Relaxed structures: In4NP2As

Biaxial strain was applied to In4NP2As in the (100) plane. Positive strain is tensile. Indices refer to the conventional cell of the ordered crystal (Pm). The atoms and the rest of the lattice relaxed, so that the only stress is the imposed one.

In4NP2As (Pm), relaxed in PBEsol (VASP):
{"group": "Pm", "cell": {"a": 6.582, "b": 4.011, "c": 7.011, "beta": 90.46}, "sites": [["As", "1a", 0.1306, 0, 0.3405], ["In", "1a", 0.0126, 0, 0.7048], ["In", "1a", 0.5263, 0, 0.3353], ["In", "1b", 0.0142, 0.5, 0.1278], ["In", "1b", 0.4501, 0.5, 0.8298], ["N", "1b", 0.1185, 0.5, 0.8314], ["P", "1a", 0.6211, 0, 0.6815], ["P", "1b", 0.6306, 0.5, 0.1489]]}

In4NP2As (Pm), relaxed in SG4 (VASP):
{"group": "Pm", "cell": {"a": 6.567, "b": 4.005, "c": 7.002, "beta": 90.49}, "sites": [["As", "1a", 0.1306, 0, 0.3414], ["In", "1a", 0.0125, 0, 0.7057], ["In", "1a", 0.5271, 0, 0.3351], ["In", "1b", 0.0148, 0.5, 0.1278], ["In", "1b", 0.4494, 0.5, 0.8292], ["N", "1b", 0.1178, 0.5, 0.8311], ["P", "1a", 0.6212, 0, 0.6816], ["P", "1b", 0.6306, 0.5, 0.1481]]}

In4NP2As (Pm), -1% biaxial strain in the (100) plane, relaxed in r2SCAN (VASP):
{"group": "Pm", "cell": {"a": 6.65, "b": 3.989, "c": 6.967, "beta": 90.38}, "sites": [["As", "1a", 0.1328, 0, 0.3402], ["In", "1a", 0.0116, 0, 0.7035], ["In", "1a", 0.5246, 0, 0.3355], ["In", "1b", 0.0121, 0.5, 0.1288], ["In", "1b", 0.4491, 0.5, 0.83], ["N", "1b", 0.1195, 0.5, 0.8316], ["P", "1a", 0.6226, 0, 0.6817], ["P", "1b", 0.6317, 0.5, 0.1488]]}

In4NP2As (Pm), -1% biaxial strain in the (100) plane, relaxed in PBEsol (VASP):
{"group": "Pm", "cell": {"a": 6.623, "b": 3.971, "c": 6.94, "beta": 90.46}, "sites": [["As", "1a", 0.1334, 0, 0.341], ["In", "1a", 0.0112, 0, 0.7043], ["In", "1a", 0.5262, 0, 0.3358], ["In", "1b", 0.0125, 0.5, 0.1283], ["In", "1b", 0.4476, 0.5, 0.8293], ["N", "1b", 0.1186, 0.5, 0.8309], ["P", "1a", 0.6226, 0, 0.6827], ["P", "1b", 0.6319, 0.5, 0.1477]]}

In4NP2As (Pm), -1% biaxial strain in the (100) plane, relaxed in SG4 (VASP):
{"group": "Pm", "cell": {"a": 6.61, "b": 3.965, "c": 6.932, "beta": 90.5}, "sites": [["As", "1a", 0.1336, 0, 0.3419], ["In", "1a", 0.0111, 0, 0.7052], ["In", "1a", 0.5271, 0, 0.3356], ["In", "1b", 0.0129, 0.5, 0.1284], ["In", "1b", 0.4467, 0.5, 0.8286], ["N", "1b", 0.1179, 0.5, 0.8307], ["P", "1a", 0.6227, 0, 0.683], ["P", "1b", 0.6321, 0.5, 0.1467]]}

In4NP2As (Pm), -2% biaxial strain in the (100) plane, relaxed in r2SCAN (VASP):
{"group": "Pm", "cell": {"a": 6.689, "b": 3.948, "c": 6.897, "beta": 90.39}, "sites": [["As", "1a", 0.1353, 0, 0.3404], ["In", "1a", 0.0104, 0, 0.7029], ["In", "1a", 0.5244, 0, 0.3361], ["In", "1b", 0.0103, 0.5, 0.1293], ["In", "1b", 0.4467, 0.5, 0.8296], ["N", "1b", 0.1197, 0.5, 0.831], ["P", "1a", 0.6241, 0, 0.6829], ["P", "1b", 0.6331, 0.5, 0.1477]]}

In4NP2As (Pm), -2% biaxial strain in the (100) plane, relaxed in PBEsol (VASP):
{"group": "Pm", "cell": {"a": 6.665, "b": 3.931, "c": 6.87, "beta": 90.46}, "sites": [["As", "1a", 0.1363, 0, 0.3415], ["In", "1a", 0.0098, 0, 0.7039], ["In", "1a", 0.5261, 0, 0.3362], ["In", "1b", 0.0107, 0.5, 0.1291], ["In", "1b", 0.4449, 0.5, 0.8287], ["N", "1b", 0.1187, 0.5, 0.8305], ["P", "1a", 0.6241, 0, 0.684], ["P", "1b", 0.6334, 0.5, 0.1462]]}

In4NP2As (Pm), -2% biaxial strain in the (100) plane, relaxed in SG4 (VASP):
{"group": "Pm", "cell": {"a": 6.654, "b": 3.925, "c": 6.862, "beta": 90.5}, "sites": [["As", "1a", 0.1367, 0, 0.3423], ["In", "1a", 0.0095, 0, 0.7046], ["In", "1a", 0.5272, 0, 0.3361], ["In", "1b", 0.011, 0.5, 0.1292], ["In", "1b", 0.4438, 0.5, 0.828], ["N", "1b", 0.118, 0.5, 0.8303], ["P", "1a", 0.6242, 0, 0.6844], ["P", "1b", 0.6335, 0.5, 0.1452]]}

In4NP2As (Pm), -3% biaxial strain in the (100) plane, relaxed in r2SCAN (VASP):
{"group": "Pm", "cell": {"a": 6.729, "b": 3.908, "c": 6.827, "beta": 90.39}, "sites": [["As", "1a", 0.138, 0, 0.3407], ["In", "1a", 0.0091, 0, 0.7024], ["In", "1a", 0.5242, 0, 0.3365], ["In", "1b", 0.0086, 0.5, 0.13], ["In", "1b", 0.4442, 0.5, 0.8291], ["N", "1b", 0.1198, 0.5, 0.8306], ["P", "1a", 0.6255, 0, 0.6841], ["P", "1b", 0.6345, 0.5, 0.1465]]}

In4NP2As (Pm), -3% biaxial strain in the (100) plane, relaxed in PBEsol (VASP):
{"group": "Pm", "cell": {"a": 6.708, "b": 3.891, "c": 6.8, "beta": 90.46}, "sites": [["As", "1a", 0.1392, 0, 0.3417], ["In", "1a", 0.0084, 0, 0.7033], ["In", "1a", 0.5261, 0, 0.3368], ["In", "1b", 0.0088, 0.5, 0.1297], ["In", "1b", 0.4422, 0.5, 0.8281], ["N", "1b", 0.1188, 0.5, 0.83], ["P", "1a", 0.6257, 0, 0.6855], ["P", "1b", 0.6348, 0.5, 0.1448]]}

In4NP2As (Pm), -3% biaxial strain in the (100) plane, relaxed in SG4 (VASP):
{"group": "Pm", "cell": {"a": 6.699, "b": 3.885, "c": 6.791, "beta": 90.49}, "sites": [["As", "1a", 0.1399, 0, 0.3426], ["In", "1a", 0.0079, 0, 0.704], ["In", "1a", 0.5274, 0, 0.3367], ["In", "1b", 0.009, 0.5, 0.1299], ["In", "1b", 0.4409, 0.5, 0.8273], ["N", "1b", 0.1181, 0.5, 0.8299], ["P", "1a", 0.6258, 0, 0.686], ["P", "1b", 0.635, 0.5, 0.1435]]}

In4NP2As (Pm), -3% biaxial strain in the (100) plane, other dimensions held, relaxed in r2SCAN (VASP):
{"group": "Pm", "cell": {"a": 6.612, "b": 3.908, "c": 6.827, "beta": 90.36}, "sites": [["As", "1a", 0.1356, 0, 0.3417], ["In", "1a", 0.0099, 0, 0.7036], ["In", "1a", 0.5253, 0, 0.3362], ["In", "1b", 0.0106, 0.5, 0.13], ["In", "1b", 0.4458, 0.5, 0.8285], ["N", "1b", 0.1186, 0.5, 0.8303], ["P", "1a", 0.625, 0, 0.6833], ["P", "1b", 0.6332, 0.5, 0.1465]]}

In4NP2As (Pm), -3% biaxial strain in the (100) plane, other dimensions held, relaxed in PBEsol (VASP):
{"group": "Pm", "cell": {"a": 6.582, "b": 3.891, "c": 6.8, "beta": 90.44}, "sites": [["As", "1a", 0.1366, 0, 0.3431], ["In", "1a", 0.0093, 0, 0.7047], ["In", "1a", 0.5274, 0, 0.3361], ["In", "1b", 0.0112, 0.5, 0.13], ["In", "1b", 0.4439, 0.5, 0.8272], ["N", "1b", 0.1174, 0.5, 0.8299], ["P", "1a", 0.6249, 0, 0.6843], ["P", "1b", 0.6334, 0.5, 0.1447]]}

In4NP2As (Pm), -3% biaxial strain in the (100) plane, other dimensions held, relaxed in SG4 (VASP):
{"group": "Pm", "cell": {"a": 6.567, "b": 3.885, "c": 6.791, "beta": 90.48}, "sites": [["As", "1a", 0.137, 0, 0.3443], ["In", "1a", 0.0089, 0, 0.7059], ["In", "1a", 0.5287, 0, 0.3357], ["In", "1b", 0.0117, 0.5, 0.1304], ["In", "1b", 0.4427, 0.5, 0.8261], ["N", "1b", 0.1165, 0.5, 0.8299], ["P", "1a", 0.6249, 0, 0.6844], ["P", "1b", 0.6335, 0.5, 0.1432]]}
